Computed properties of Co2CuAl3 (Cmmm)

Co2CuAl3 was built from Ni2CuAl3 (Cmmm; itself made from NiAl by substitution) by replacing Ni by Co.

VASP relaxed the cell in PBEsol, with PBE PAW potentials (Al, Co, Cu), a 500 eV cutoff, Gaussian smearing of 0.1 eV. A copy was also relaxed with the machine-learned potential SevenNet-0.

Computing times, on virtual CPUs of a shared AMD EPYC server
Method | k-points | One run
PBEsol (VASP) | 9×9×12 | 1.7 min on 2 CPUs
r2SCAN (VASP) | 9×9×12 | 8.1 min on 2 CPUs
SevenNet-0 | n/a | under 1 s on 1 CPU
One run is the wall time to compute the 6-atom cell from scratch, at fixed geometry with those k-points, plus any analysis of its bands, orbitals and charges, which differs between methods.

The properties listed below are for a state with no moment on Co. The density of states is a broadened average over interpolated bands, and can be 20% or more from the value at the Fermi level itself.

The crystal is orthorhombic (Cmmm). Its primitive cell in fractional coordinates:
a, b, c = 6.468, 6.468, 2.825 Å; α, β, γ = 90°, 90°, 143.25°
Al 0.8267 0.1733 0.5
Al 0.1733 0.8267 0.5
Al 0.5 0.5 0.5
Co 0.3364 0.6636 0
Co 0.6636 0.3364 0
Cu 0 0 0

Formation energy (eV/atom): PBEsol gives −0.482, SevenNet-0 gives −0.511
Volume per atom (Å³): PBEsol gives 11.78, SevenNet-0 gives 12.19
Bulk modulus (GPa): SevenNet-0 gives 159
Density of states within 0.4 eV of E_F (states/eV per atom): PBEsol gives 0.53

It has no band gap in PBEsol, and the states at the Fermi level are mainly Co d. The force field EAM disagrees on the volume per atom, giving 13.24 Å³. RPA@r2SCAN in the program VASP has no result, as it didn't converge within the allowed steps.

At 0 K, SevenNet-0 finds no imaginary vibration in a supercell of 12 atoms.